Relaxed structures: PtPdGeSi

In PtPdGeSi, one Ge atom in 8 was replaced by Ga, Sb or Bi. All runs used one cell of 32 atoms, in which the atoms and the lattice relaxed.

PtPdGeSi (P21/m), relaxed in PBEsol:
{"group": "P2_1/m", "cell": {"a": 5.616, "b": 3.609, "c": 6.078, "beta": 90.04}, "sites": [["Ge", "2e", 0.3169, 0.75, 0.9144], ["Pd", "2e", 0.0001, 0.25, 0.798], ["Pt", "2e", 0.493, 0.75, 0.3165], ["Si", "2e", 0.1868, 0.25, 0.419]]}

Ga substituting for Ge in PtPdGeSi (P21/m), 1 in 8, relaxed in PBEsol:
32
Lattice="-5.6056 0 -6.0925 5.6123 0 -6.0986 5.6089 -7.1856 -0.003" pbc="T T T"
Pd -0.002 -0.902 -10.965
Pt 2.775 -4.48 -10.268
Si 6.671 -6.287 -9.651
Si 1.046 -2.698 -9.627
Si 4.563 -4.494 -8.646
Si -1.046 -0.895 -8.643
Pt 2.847 -6.287 -8.047
Pt 8.458 -6.287 -8.029
Pt 2.846 -2.697 -8.018
Pd 5.627 -6.287 -7.344
Pd 0.007 -2.706 -7.323
Pd 5.616 -2.683 -7.326
Ge 1.804 -4.514 -6.598
Ge 7.385 -4.491 -6.616
Ge -3.805 -0.875 -6.595
Ge 1.776 -0.898 -6.613
Ga 3.841 -6.287 -5.579
Ge 9.443 -6.287 -5.582
Ge -1.774 -2.679 -5.578
Ge 3.835 -2.71 -5.581
Pd -0.006 -4.487 -4.869
Pd 5.614 -4.492 -4.869
Pd 0.005 -0.897 -4.866
Pt 2.753 -4.482 -4.158
Pt -2.856 -0.908 -4.155
Pt 2.772 -0.909 -4.173
Si 6.655 -6.287 -3.554
Si 1.043 -2.691 -3.531
Si 4.56 -4.492 -2.573
Si -1.049 -0.897 -2.57
Pt 2.842 -2.693 -1.922
Pd 5.605 -6.287 -1.238

Sb substituting for Ge in PtPdGeSi (P21/m), 1 in 8, relaxed in PBEsol:
32
Lattice="-5.6407 0 -6.1085 5.6454 0 -6.1127 5.6431 -7.2741 -0.0021" pbc="T T T"
Pd 0 -0.902 -11
Pt 2.801 -4.563 -10.291
Si 6.734 -6.365 -9.706
Si 1.056 -2.699 -9.627
Si 4.591 -4.541 -8.695
Si -1.052 -0.915 -8.693
Pt 2.836 -6.365 -8.064
Pt 8.508 -6.365 -8.045
Pt 2.862 -2.748 -8.032
Pd 5.702 -6.365 -7.469
Pd 5.637 -2.751 -7.34
Pd -0.006 -2.704 -7.338
Ge 1.74 -4.531 -6.665
Ge -3.903 -0.925 -6.663
Ge 7.442 -4.538 -6.639
Ge 1.799 -0.917 -6.637
Sb 3.918 -6.365 -5.573
Ge 9.504 -6.365 -5.594
Ge -1.793 -2.74 -5.578
Ge 3.85 -2.715 -5.58
Pd -0.002 -4.553 -4.89
Pd 5.687 -4.459 -4.832
Pd 0.044 -0.996 -4.83
Pt 2.799 -0.892 -4.181
Pt 2.755 -4.487 -4.137
Pt -2.888 -0.969 -4.135
Si 6.697 -6.365 -3.569
Si 1.054 -2.756 -3.516
Si 4.575 -4.525 -2.539
Si -1.068 -0.931 -2.537
Pt 2.86 -2.707 -1.921
Pd 5.625 -6.365 -1.258

Bi substituting for Ge in PtPdGeSi (P21/m), 1 in 8, relaxed in PBEsol:
32
Lattice="-5.6541 0 -6.1604 5.6436 0 -6.1507 5.6489 -7.2835 0.0048" pbc="T T T"
Pd -0.019 -0.911 -11.091
Pt 2.803 -4.569 -10.376
Si 6.772 -6.373 -9.829
Si 1.046 -2.668 -9.647
Si 4.569 -4.535 -8.766
Si -1.079 -0.927 -8.771
Pt 2.793 -6.373 -8.158
Pt 8.511 -6.373 -8.094
Pt 2.856 -2.759 -8.068
Pd 5.718 -6.373 -7.662
Pd 5.631 -2.756 -7.374
Pd -0.018 -2.706 -7.378
Ge 1.73 -4.552 -6.712
Ge 7.424 -4.548 -6.672
Ge -3.919 -0.911 -6.717
Ge 1.775 -0.914 -6.677
Bi 4 -6.373 -5.612
Ge 9.507 -6.373 -5.629
Ge -1.814 -2.737 -5.619
Ge 3.835 -2.726 -5.615
Pd -0.013 -4.552 -4.936
Pd 5.718 -4.37 -4.805
Pd 0.069 -1.092 -4.809
Pt 2.809 -0.894 -4.22
Pt 2.731 -4.469 -4.139
Pt -2.918 -0.994 -4.144
Si 6.688 -6.373 -3.612
Si 1.051 -2.795 -3.491
Si -1.084 -0.94 -2.552
Si 4.565 -4.523 -2.547
Pt 2.861 -2.704 -1.913
Pd 5.615 -6.373 -1.266
